Cubic LiMgPtAs from first principles

This crystal was modelled from LiMgPtSb (F-43m) by replacing Sb by As.

Structure relaxed by PBEsol in our DFT code. Relaxed separately: the hybrid HSE06 (our DFT code), the machine-learned potential PET-MAD-S 1.6 and rev-vdW-DF2 (VASP).

Computing times, on virtual CPUs of a shared AMD EPYC server
Method | k-points | One run
PBEsol (our DFT code) | 11×11×11 | 18 s on 1 CPU
rev-vdW-DF2 (VASP) | 11×11×11 | not given
r2SCAN (our DFT code) | 11×11×11 | 20 s on 1 CPU
TM (VASP) | 11×11×11 | not given
HSE06 (our DFT code) | 9×9×9 | 37 s on 4 CPUs
RPA@r2SCAN (VASP) | n/a | not given
PET-MAD-S 1.6 | n/a | under 1 s on 1 CPU
One run is the wall time to compute the 4-atom cell from scratch, at fixed geometry with those k-points, plus any analysis of its bands, orbitals and charges, which differs between methods. The RPA's time for a cell covers about twenty starts of its program, on the primitive cell and several k-meshes, which count as one run.

A machine-learned potential finds that this structure, once disturbed, distorts and gains at least 13 meV per atom. The Fermi velocity is from interpolated bands, which at times puts it 10 to 20% too low. HSE06 tends to make a metal's bands too wide and its moments too large, so a GGA is often nearer to measurement. The density of states is a broadened average over interpolated bands, and can be 20% or more from the value at the Fermi level itself.

The crystal is cubic (F-43m). Its primitive cell in POSCAR format:
LiMgPtAs
1.0
0 3.1159 3.1159
3.1159 0 3.1159
3.1159 3.1159 0
Li Mg As Pt
1 1 1 1
Direct
0 0 0
0.75 0.75 0.75
0.25 0.25 0.25
0.5 0.5 0.5

Formation energy (eV/atom): PBEsol gives −0.591, HSE06 gives −0.697, PET-MAD-S 1.6 gives −0.640, rev-vdW-DF2 gives −0.585
Volume per atom (Å³): PBEsol gives 15.13, HSE06 gives 15.15, PET-MAD-S 1.6 gives 15.23, rev-vdW-DF2 gives 15.50
Bulk modulus (GPa): PBEsol gives 99, HSE06 gives 101, PET-MAD-S 1.6 gives 82
Density of states at E_F (states/eV per atom): PBEsol gives 0.15, HSE06 gives 0.10, rev-vdW-DF2 gives 0.15
Shear modulus (GPa): PBEsol gives 28, HSE06 gives 27, PET-MAD-S 1.6 gives 23
Highest phonon at Γ (cm⁻¹): PBEsol gives 339, HSE06 gives 338, PET-MAD-S 1.6 gives 340, rev-vdW-DF2 gives 333
Mean Fermi velocity (10⁵ m/s): rev-vdW-DF2 gives 6.2

It has no band gap in PBEsol. It has none in HSE06 either.

At 0 K, PBEsol finds no imaginary vibration at the zone centre. The RPA's numerical error is about 5 meV per atom in a crystal with a clear gap and 15 in one without, or at times three times that, so it doesn't resolve smaller differences. In RPA@r2SCAN (VASP), at the PBEsol geometry and so with some strain energy, this crystal's formation energy from the elements is −0.609 eV/atom.